Orthorhombic SnGe10C3 from first principles

The starting structure is that of Ge (Fd-3m), with 1/14 of the Ge replaced by Sn and 3/14 of the Ge replaced by C in one ordered arrangement.

We optimised the atoms and lattice with plane-wave r2SCAN in VASP, keeping the symmetry. For comparison we relaxed it with PBEsol (VASP) and the machine-learned potential PET-MAD-S 1.6.

Computing times, on virtual CPUs of a shared Intel Xeon server
Method | k-points | One run
r2SCAN (VASP) | 8×8×8 | 4.3 min on 16 CPUs
PBEsol (VASP) | 8×8×8 | 5 min on 12 CPUs
PET-MAD-S 1.6 | n/a | under 1 s on 1 CPU
One run is the wall time to compute the 14-atom cell from scratch, at fixed geometry with those k-points, plus any analysis of its bands, orbitals and charges, which differs between methods.

A machine-learned potential finds that this structure, once disturbed, distorts and gains at least 199 meV per atom. The formation energy's elemental references include diamond-cubic C. The density of states is a broadened average over interpolated bands, and can be 20% or more from the value at the Fermi level itself.

Property | Method and value
Formation energy (eV/atom) | r2SCAN gives 0.662, PBEsol gives 0.646, PET-MAD-S 1.6 gives 0.666
Volume per atom (Å³) | r2SCAN gives 18.82, PBEsol gives 18.61, PET-MAD-S 1.6 gives 18.78
Density of states within 0.4 eV of E_F (states/eV per atom) | r2SCAN gives 0.17, PBEsol gives 0.22

It has no band gap in r2SCAN.

At 0 K, PET-MAD-S 1.6 finds it unstable, with imaginary vibration at the zone centre (down to 625i cm⁻¹). In r2SCAN it is unstable against its elements.

The crystal is orthorhombic, Imm2 (No. 44), with a = 3.612 Å, b = 3.848 Å, c = 37.918 Å. Its sites are C 2a (0, 0, 0.0092), 2a (0, 0, 0.2836), 2b (0, 1/2, 0.0314); Ge 2b (0, 1/2, 0.4822), 2a (0, 0, 0.4441), 2a (0, 0, 0.8517), 2b (0, 1/2, 0.3110), 2b (1/2, 0, 0.2553), 2a (0, 0, 0.7169), 2b (0, 1/2, 0.1759), 2a (0, 0, 0.1379), 2b (1/2, 0, 0.0968), 2a (0, 0, 0.5585); Sn 2b (1/2, 0, 0.3955).